Crystal record: TaVSi3C5 (P3m1)

TaVSi3C5 was built from TaWSi3C5 (P3m1; itself made from SiC by substitution) by replacing W by V.

Structure relaxed by r2SCAN in the program VASP. Relaxed separately: PBEsol (VASP) and the machine-learned potential PET-OMat-S.

Computing times, on virtual CPUs of a shared Intel Xeon server
Method | k-points | One run
r2SCAN (VASP) | 11×11×2 | not given
r2SCAN (GPAW) | 11×11×2 | 5.2 min on 2 CPUs
PBEsol (VASP) | 11×11×2 | not given
MVS (VASP) | 11×11×2 | not given
RPA@PBEsol (VASP) | n/a | not given
PET-OMat-S | n/a | under 1 s on 1 CPU
PBEsol+DMFT (w2dynamics) | 14×14×4 | not given
One run is the wall time to compute the 10-atom cell from scratch, at fixed geometry with those k-points, plus any analysis of its bands, orbitals and charges, which differs between methods. The RPA's time for a cell covers about twenty starts of its program, on the primitive cell and several k-meshes, which count as one run. DMFT's k-points and times are for primitive cells, which can have fewer atoms, and one run covers its bands and all the iterations of its loop.

The formation energy's elemental references include diamond-cubic C. The density of states is a broadened average over interpolated bands, and can be 20% or more from the value at the Fermi level itself.

data_TaVSi3C5
_symmetry_space_group_name_H-M 'P3m1'
_symmetry_Int_Tables_number 156
_cell_length_a 3.154
_cell_length_b 3.154
_cell_length_c 13.139
_cell_angle_alpha 90
_cell_angle_beta 90
_cell_angle_gamma 120
loop_
_atom_site_label
_atom_site_fract_x
_atom_site_fract_y
_atom_site_fract_z
C1 0 0 0.9306
C2 0.6667 0.3333 0.3627
C3 0.3333 0.6667 0.1626
C4 0 0 0.5511
C5 0.3333 0.6667 0.7424
Si1 0 0 0.4047
Si2 0 0 0.7879
Si3 0.3333 0.6667 0.5964
Ta1 0.3333 0.6667 0.0035
V1 0.6667 0.3333 0.2082

Property | Method and value
Formation energy (eV/atom) | r2SCAN gives −0.153, PBEsol gives −0.034, PET-OMat-S gives −0.047
Volume per atom (Å³) | r2SCAN gives 11.32, PBEsol gives 11.24, PET-OMat-S gives 11.46
Bulk modulus (GPa) | PET-OMat-S gives 196
Density of states at E_F (states/eV per atom) | r2SCAN gives 0.29, PBEsol gives 0.34

It has no band gap in r2SCAN, and the states at the Fermi level are mainly V d and Ta d. Dynamical mean-field theory (PBEsol+DMFT in w2dynamics; U = 4.9 eV and J = 0.64 eV on V d) describes the paramagnet at 600 K. Such results depend on U and J. The paramagnet is a Fermi liquid. It has a mass enhancement of 1.1 and no large unscreened d moment.

At 0 K, PET-OMat-S finds no imaginary vibration in a supercell of 40 atoms. The RPA's numerical error is about 5 meV per atom in a crystal with a clear gap and 15 in one without (40 in a magnetic metal), or at times three times that, so it doesn't resolve smaller differences. In RPA@PBEsol (VASP), at the r2SCAN geometry and so with some strain energy, this crystal's formation energy from the elements is −0.065 eV/atom.